Relaxed structures: Cd4SSe3

In Cd4SSe3, a fraction x of the Cd atoms was replaced by Hg. Every composition used one cell of 8 atoms with 4 of these sites, and the atoms and the lattice relaxed.

Cd4SSe3 (Amm2), relaxed in SCAN+rVV10 (VASP):
{"group": "Amm2", "cell": {"a": 4.253, "b": 8.521, "c": 12.136}, "sites": [["Cd", "2a", 0, 0, 0.0082], ["Cd", "2a", 0, 0, 0.4969], ["Cd", "4e", 0.5, 0.2451, 0.2475], ["S", "2b", 0.5, 0, 0.1257], ["Se", "2b", 0.5, 0, 0.6243], ["Se", "4d", 0, 0.2465, 0.875]]}

Cd4SSe3 (Amm2), relaxed in HSE06 (VASP):
{"group": "Amm2", "cell": {"a": 4.3, "b": 8.602, "c": 12.168}, "sites": [["Cd", "2a", 0, 0, 0.0061], ["Cd", "2a", 0, 0, 0.4996], ["Cd", "4e", 0.5, 0.2431, 0.2471], ["S", "2b", 0.5, 0, 0.1244], ["Se", "2b", 0.5, 0, 0.6259], ["Se", "4d", 0, 0.2485, 0.875]]}

Cd3HgSSe3 (Amm2), relaxed in PBEsol (GPAW):
{"group": "Amm2", "cell": {"a": 4.267, "b": 8.524, "c": 12.044}, "sites": [["Cd", "2a", 0, 0, 0.5004], ["Cd", "4e", 0.5, 0.2433, 0.2469], ["Hg", "2a", 0, 0, 0.0057], ["S", "2b", 0.5, 0, 0.1262], ["Se", "2b", 0.5, 0, 0.6261], ["Se", "4d", 0, 0.2492, 0.3739]]}

Cd3HgSSe3 (Amm2), relaxed in SCAN+rVV10 (VASP):
{"group": "Amm2", "cell": {"a": 4.261, "b": 8.539, "c": 12.127}, "sites": [["Cd", "2a", 0, 0, 0.4958], ["Cd", "4e", 0.5, 0.2491, 0.2466], ["Hg", "2a", 0, 0, 0.0101], ["S", "2b", 0.5, 0, 0.1293], ["Se", "2b", 0.5, 0, 0.6222], ["Se", "4d", 0, 0.2461, 0.8747]]}

Cd2Hg2SSe3 (Amm2), relaxed in PBEsol (GPAW):
{"group": "Amm2", "cell": {"a": 4.278, "b": 8.562, "c": 12.076}, "sites": [["Cd", "4e", 0.5, 0.242, 0.2468], ["Hg", "2a", 0, 0, 0.0059], ["Hg", "2a", 0, 0, 0.4999], ["S", "2b", 0.5, 0, 0.1261], ["Se", "2b", 0.5, 0, 0.6287], ["Se", "4d", 0, 0.2486, 0.873]]}

Cd2Hg2SSe3 (Amm2), relaxed in SCAN+rVV10 (VASP):
{"group": "Amm2", "cell": {"a": 4.276, "b": 8.589, "c": 12.06}, "sites": [["Cd", "4e", 0.5, 0.2378, 0.2462], ["Hg", "2a", 0, 0, 0.5048], ["Hg", "2a", 0, 0, 0], ["S", "2b", 0.5, 0, 0.1224], ["Se", "2b", 0.5, 0, 0.6317], ["Se", "4d", 0, 0.2474, 0.3744]]}

Cd2Hg2SSe3 (Amm2), relaxed in HSE06 (VASP):
{"group": "Amm2", "cell": {"a": 4.318, "b": 8.639, "c": 12.178}, "sites": [["Cd", "4e", 0.5, 0.2425, 0.247], ["Hg", "2a", 0, 0, 0.0053], ["Hg", "2a", 0, 0, 0.5002], ["S", "2b", 0.5, 0, 0.1251], ["Se", "2b", 0.5, 0, 0.6274], ["Se", "4d", 0, 0.2489, 0.874]]}

CdHg3SSe3 (Amm2), relaxed in PBEsol (GPAW):
{"group": "Amm2", "cell": {"a": 4.286, "b": 8.586, "c": 12.133}, "sites": [["Cd", "2a", 0, 0, 0.0077], ["Hg", "2a", 0, 0, 0.4982], ["Hg", "4e", 0.5, 0.2424, 0.2468], ["S", "2b", 0.5, 0, 0.1226], ["Se", "2b", 0.5, 0, 0.6257], ["Se", "4d", 0, 0.2458, 0.876]]}

CdHg3SSe3 (Amm2), relaxed in SCAN+rVV10 (VASP):
{"group": "Amm2", "cell": {"a": 4.286, "b": 8.571, "c": 12.127}, "sites": [["Cd", "2a", 0, 0, 0.009], ["Hg", "2a", 0, 0, 0.4968], ["Hg", "4e", 0.5, 0.2449, 0.2473], ["S", "2b", 0.5, 0, 0.1245], ["Se", "2b", 0.5, 0, 0.6242], ["Se", "4d", 0, 0.2459, 0.8754]]}

CdHg3SSe3 (Amm2), relaxed in HSE06 (VASP):
{"group": "Amm2", "cell": {"a": 4.328, "b": 8.623, "c": 12.206}, "sites": [["Cd", "2a", 0, 0, 0.0075], ["Hg", "2a", 0, 0, 0.4988], ["Hg", "4e", 0.5, 0.2432, 0.2475], ["S", "2b", 0.5, 0, 0.1235], ["Se", "2b", 0.5, 0, 0.625], ["Se", "4d", 0, 0.2469, 0.8751]]}

Hg4SSe3 (Amm2), relaxed in SCAN+rVV10 (VASP):
{"group": "Amm2", "cell": {"a": 4.295, "b": 8.597, "c": 12.125}, "sites": [["Hg", "2a", 0, 0, 0.0092], ["Hg", "2a", 0, 0, 0.4963], ["Hg", "4e", 0.5, 0.2461, 0.247], ["S", "2b", 0.5, 0, 0.1266], ["Se", "2b", 0.5, 0, 0.6237], ["Se", "4d", 0, 0.2462, 0.8751]]}

Hg4SSe3 (Amm2), relaxed in HSE06 (VASP):
{"group": "Amm2", "cell": {"a": 4.319, "b": 8.658, "c": 12.281}, "sites": [["Hg", "2a", 0, 0, 0.0061], ["Hg", "2a", 0, 0, 0.4993], ["Hg", "4e", 0.5, 0.2429, 0.247], ["S", "2b", 0.5, 0, 0.1245], ["Se", "2b", 0.5, 0, 0.626], ["Se", "4d", 0, 0.2486, 0.8751]]}
